Relaxed structures: Fe2In3

Biaxial strain was applied to Fe2In3 in the (0001) plane. Positive strain is tensile. The atoms and the rest of the lattice relaxed, so that the only stress is the imposed one.

Fe2In3 (P-3m1), spin-polarized, relaxed in HSE06 (our DFT code):
{"group": "P-3m1", "cell": {"a": 4.573, "c": 5.545}, "sites": [["Fe", "2d", "1/3", "2/3", 0.1009], ["In", "1a", 0, 0, 0], ["In", "2d", "1/3", "2/3", 0.6213]]}

Fe2In3 (P-3m1), spin-polarized, relaxed in WC (SIESTA):
{"group": "P-3m1", "cell": {"a": 4.477, "c": 5.376}, "sites": [["Fe", "2d", "1/3", "2/3", 0.1016], ["In", "1a", 0, 0, 0], ["In", "2d", "1/3", "2/3", 0.6214]]}

Fe2In3 (P-3m1), -1% biaxial strain in the (0001) plane, spin-polarized, relaxed in PBEsol (Quantum ESPRESSO):
{"group": "P-3m1", "cell": {"a": 4.39, "c": 5.368}, "sites": [["Fe", "2d", "1/3", "2/3", 0.1037], ["In", "1a", 0, 0, 0], ["In", "2d", "1/3", "2/3", 0.6252]]}

Fe2In3 (P-3m1), -1% biaxial strain in the (0001) plane, spin-polarized, relaxed in r2SCAN (our DFT code):
{"group": "P-3m1", "cell": {"a": 4.491, "c": 5.418}, "sites": [["Fe", "2d", "1/3", "2/3", 0.0972], ["In", "1a", 0, 0, 0], ["In", "2d", "1/3", "2/3", 0.6192]]}

Fe2In3 (P-3m1), -1% biaxial strain in the (0001) plane, spin-polarized, relaxed in HSE06 (our DFT code):
{"group": "P-3m1", "cell": {"a": 4.527, "c": 5.564}, "sites": [["Fe", "2d", "1/3", "2/3", 0.1011], ["In", "1a", 0, 0, 0], ["In", "2d", "1/3", "2/3", 0.6224]]}

Fe2In3 (P-3m1), -1% biaxial strain in the (0001) plane, spin-polarized, relaxed in WC (SIESTA):
{"group": "P-3m1", "cell": {"a": 4.432, "c": 5.399}, "sites": [["Fe", "2d", "1/3", "2/3", 0.1022], ["In", "1a", 0, 0, 0], ["In", "2d", "1/3", "2/3", 0.623]]}

Fe2In3 (P-3m1), +1% biaxial strain in the (0001) plane, spin-polarized, relaxed in PBEsol (Quantum ESPRESSO):
{"group": "P-3m1", "cell": {"a": 4.479, "c": 5.327}, "sites": [["Fe", "2d", "1/3", "2/3", 0.1026], ["In", "1a", 0, 0, 0], ["In", "2d", "1/3", "2/3", 0.6226]]}

Fe2In3 (P-3m1), +1% biaxial strain in the (0001) plane, spin-polarized, relaxed in r2SCAN (our DFT code):
{"group": "P-3m1", "cell": {"a": 4.581, "c": 5.385}, "sites": [["Fe", "2d", "1/3", "2/3", 0.0955], ["In", "1a", 0, 0, 0], ["In", "2d", "1/3", "2/3", 0.6161]]}

Fe2In3 (P-3m1), +1% biaxial strain in the (0001) plane, spin-polarized, relaxed in HSE06 (our DFT code):
{"group": "P-3m1", "cell": {"a": 4.618, "c": 5.528}, "sites": [["Fe", "2d", "1/3", "2/3", 0.1008], ["In", "1a", 0, 0, 0], ["In", "2d", "1/3", "2/3", 0.6202]]}

Fe2In3 (P-3m1), +1% biaxial strain in the (0001) plane, spin-polarized, relaxed in WC (SIESTA):
{"group": "P-3m1", "cell": {"a": 4.521, "c": 5.36}, "sites": [["Fe", "2d", "1/3", "2/3", 0.1006], ["In", "1a", 0, 0, 0], ["In", "2d", "1/3", "2/3", 0.6198]]}

Fe2In3 (P-3m1), +2% biaxial strain in the (0001) plane, spin-polarized, relaxed in PBEsol (Quantum ESPRESSO):
{"group": "P-3m1", "cell": {"a": 4.523, "c": 5.309}, "sites": [["Fe", "2d", "1/3", "2/3", 0.1021], ["In", "1a", 0, 0, 0], ["In", "2d", "1/3", "2/3", 0.6213]]}

Fe2In3 (P-3m1), +2% biaxial strain in the (0001) plane, spin-polarized, relaxed in r2SCAN (our DFT code):
{"group": "P-3m1", "cell": {"a": 4.627, "c": 5.37}, "sites": [["Fe", "2d", "1/3", "2/3", 0.0947], ["In", "1a", 0, 0, 0], ["In", "2d", "1/3", "2/3", 0.6146]]}

Fe2In3 (P-3m1), +2% biaxial strain in the (0001) plane, spin-polarized, relaxed in HSE06 (our DFT code):
{"group": "P-3m1", "cell": {"a": 4.664, "c": 5.421}, "sites": [["Fe", "2d", "1/3", "2/3", 0.0889], ["In", "1a", 0, 0, 0], ["In", "2d", "1/3", "2/3", 0.6114]]}

Fe2In3 (P-3m1), +2% biaxial strain in the (0001) plane, spin-polarized, relaxed in WC (SIESTA):
{"group": "P-3m1", "cell": {"a": 4.566, "c": 5.345}, "sites": [["Fe", "2d", "1/3", "2/3", 0.0997], ["In", "1a", 0, 0, 0], ["In", "2d", "1/3", "2/3", 0.6184]]}

Fe2In3 (P-3m1), +2% biaxial strain in the (0001) plane, other dimensions held, spin-polarized, relaxed in PBEsol (Quantum ESPRESSO):
{"group": "P-3m1", "cell": {"a": 4.523, "c": 5.346}, "sites": [["Fe", "2d", "1/3", "2/3", 0.1011], ["In", "1a", 0, 0, 0], ["In", "2d", "1/3", "2/3", 0.6216]]}

Fe2In3 (P-3m1), +2% biaxial strain in the (0001) plane, other dimensions held, spin-polarized, relaxed in r2SCAN (our DFT code):
{"group": "P-3m1", "cell": {"a": 4.627, "c": 5.401}, "sites": [["Fe", "2d", "1/3", "2/3", 0.0937], ["In", "1a", 0, 0, 0], ["In", "2d", "1/3", "2/3", 0.6147]]}

Fe2In3 (P-3m1), +2% biaxial strain in the (0001) plane, other dimensions held, spin-polarized, relaxed in HSE06 (our DFT code):
{"group": "P-3m1", "cell": {"a": 4.664, "c": 5.546}, "sites": [["Fe", "2d", "1/3", "2/3", 0.0852], ["In", "1a", 0, 0, 0], ["In", "2d", "1/3", "2/3", 0.6119]]}

Fe2In3 (P-3m1), +2% biaxial strain in the (0001) plane, other dimensions held, spin-polarized, relaxed in WC (SIESTA):
{"group": "P-3m1", "cell": {"a": 4.566, "c": 5.376}, "sites": [["Fe", "2d", "1/3", "2/3", 0.0986], ["In", "1a", 0, 0, 0], ["In", "2d", "1/3", "2/3", 0.6182]]}
